Relaxed structures: Zn4S3Se

Films of Zn4S3Se with (11-20) faces were cut to different thicknesses. Each has the bulk's composition, and bare surfaces. The in-plane lattice was held at the bulk's, and all atoms relaxed.

The (11-20) surface of Zn4S3Se (P3m1), 3.8 Å film, relaxed in r2SCAN:
16
Lattice="12.658 0 0 0 6.6757 0 0 0 14.9151" pbc="T T F"
Se 7.225 3.309 6.202
S 0.905 3.401 6.421
S 4.052 5.54 6.42
S 10.417 5.543 6.422
Zn 9.407 3.636 7.089
Zn 3.027 3.663 7.134
Zn 6.174 5.233 7.132
Zn 12.539 5.278 7.135
Zn 3.027 0.325 7.781
Zn 9.407 0.299 7.826
Zn 6.174 1.895 7.783
Zn 12.539 1.94 7.78
S 0.905 0.064 8.494
S 4.052 2.202 8.496
S 10.417 2.205 8.494
Se 7.225 6.647 8.713

The (11-20) surface of Zn4S3Se (P3m1), 5.7 Å film, relaxed in r2SCAN:
24
Lattice="12.658 0 0 0 6.6757 0 0 0 16.8302" pbc="T T F"
Se 7.157 3.181 6.248
S 0.833 3.248 6.423
S 3.942 5.653 6.415
S 10.381 5.658 6.418
Zn 6.107 5.218 6.809
Zn 2.982 3.678 6.89
Zn 9.387 3.687 6.864
Zn 12.531 5.227 6.887
S 4.001 2.25 8.415
Zn 0.116 2.251 8.415
Zn 6.39 2.301 8.415
S 10.384 2.262 8.415
S 0.869 6.67 8.415
Zn 3.263 6.66 8.415
Se 7.207 6.653 8.415
Zn 9.71 6.663 8.415
Zn 2.982 3.678 9.94
Zn 12.531 5.227 9.943
Zn 9.387 3.687 9.966
Zn 6.107 5.218 10.021
S 0.833 3.248 10.407
S 3.942 5.653 10.416
S 10.381 5.658 10.412
Se 7.157 3.181 10.582

The (11-20) surface of Zn4S3Se (P3m1), 5.7 Å film, relaxed in PBEsol:
24
Lattice="12.5835 0 0 0 6.6338 0 0 0 16.8302" pbc="T T F"
Se 7.114 3.151 6.25
S 0.826 3.221 6.424
S 3.918 5.624 6.416
S 10.319 5.63 6.419
Zn 6.07 5.178 6.833
Zn 2.962 3.661 6.914
Zn 9.328 3.67 6.886
Zn 12.455 5.188 6.91
S 0.868 0.003 8.415
Zn 0.117 2.247 8.415
S 3.982 2.228 8.415
S 10.328 2.24 8.415
Zn 6.352 2.302 8.415
Zn 3.246 6.608 8.415
Se 7.171 6.622 8.415
Zn 9.657 6.611 8.415
Zn 2.962 3.661 9.917
Zn 9.328 3.67 9.944
Zn 12.455 5.188 9.92
Zn 6.07 5.178 9.998
S 0.826 3.221 10.406
S 3.918 5.624 10.414
S 10.319 5.63 10.411
Se 7.114 3.151 10.58

The (11-20) surface of Zn4S3Se (P3m1), 7.7 Å film, relaxed in r2SCAN:
32
Lattice="12.658 0 0 0 6.6757 0 0 0 18.7453" pbc="T T F"
Se 7.157 3.215 6.164
S 0.817 3.284 6.407
S 3.935 5.62 6.408
S 10.367 5.621 6.422
Zn 9.351 3.676 6.941
Zn 6.09 5.198 6.873
Zn 2.945 3.685 6.978
Zn 12.499 5.223 6.991
Zn 6.327 2.265 8.233
Zn 3.224 0.004 8.323
Zn 9.653 0.006 8.328
Zn 0.083 2.232 8.315
S 3.975 2.242 8.433
S 10.378 2.246 8.429
Se 7.178 6.659 8.433
S 0.854 0.003 8.453
S 0.854 3.341 10.293
Se 7.178 3.321 10.312
S 3.975 5.579 10.313
S 10.378 5.583 10.316
Zn 3.224 3.342 10.422
Zn 9.653 3.344 10.418
Zn 0.083 5.57 10.43
Zn 6.327 5.603 10.513
Zn 2.945 0.347 11.767
Zn 9.351 0.338 11.805
Zn 12.499 1.885 11.754
Zn 6.09 1.86 11.873
S 3.935 2.283 12.337
S 10.367 2.283 12.324
S 0.817 6.622 12.338
Se 7.157 6.553 12.582

The (11-20) surface of Zn4S3Se (P3m1), 7.7 Å film, relaxed in PBEsol:
32
Lattice="12.5835 0 0 0 6.6338 0 0 0 18.7453" pbc="T T F"
Se 7.116 3.189 6.168
S 0.809 3.259 6.415
S 3.91 5.59 6.418
S 10.304 5.592 6.431
Zn 6.053 5.156 6.903
Zn 2.923 3.668 7.005
Zn 9.292 3.658 6.968
Zn 12.422 5.186 7.019
Zn 6.289 2.262 8.237
Zn 0.085 2.225 8.325
Zn 3.208 6.631 8.335
Zn 9.6 6.633 8.34
S 3.953 2.223 8.44
S 10.32 2.226 8.437
Se 7.139 6.624 8.445
S 0.853 0.009 8.461
S 0.853 3.325 10.284
Se 7.139 3.307 10.3
S 3.953 5.539 10.306
S 10.32 5.543 10.309
Zn 3.208 3.314 10.411
Zn 9.6 3.316 10.406
Zn 0.085 5.541 10.42
Zn 6.289 5.578 10.509
Zn 2.923 0.351 11.74
Zn 12.422 1.869 11.726
Zn 9.292 0.341 11.778
Zn 6.053 1.839 11.843
S 3.91 2.273 12.327
S 10.304 2.275 12.315
S 0.809 6.576 12.33
Se 7.116 6.506 12.578

The (11-20) surface of Zn4S3Se (P3m1), 9.6 Å film, relaxed in r2SCAN:
40
Lattice="12.658 0 0 0 6.6757 0 0 0 20.6605" pbc="T T F"
Se 7.141 3.2 6.163
S 0.795 3.269 6.433
S 3.905 5.626 6.416
S 10.351 5.627 6.433
Zn 6.069 5.194 6.812
Zn 9.334 3.678 6.924
Zn 2.926 3.684 6.966
Zn 12.483 5.218 6.973
Zn 6.32 2.272 8.258
Se 7.177 6.669 8.341
S 0.845 0.013 8.419
Zn 0.07 2.24 8.368
S 3.968 2.231 8.409
S 10.366 2.237 8.411
Zn 3.21 6.672 8.358
Zn 9.649 6.671 8.364
S 0.841 3.331 10.33
Zn 3.203 3.341 10.33
Se 7.162 3.315 10.33
Zn 9.628 3.353 10.33
Zn 0.086 5.569 10.33
S 3.944 5.583 10.33
Zn 6.285 5.59 10.33
S 10.387 5.584 10.33
S 0.845 0.013 12.241
S 10.366 2.237 12.25
Zn 0.07 2.24 12.292
S 3.968 2.231 12.251
Zn 3.21 6.672 12.302
Se 7.177 6.669 12.32
Zn 9.649 6.671 12.296
Zn 6.32 2.272 12.403
Zn 2.926 3.684 13.694
Zn 9.334 3.678 13.736
Zn 12.483 5.218 13.687
Zn 6.069 5.194 13.848
S 0.795 3.269 14.228
S 3.905 5.626 14.244
S 10.351 5.627 14.228
Se 7.141 3.2 14.497
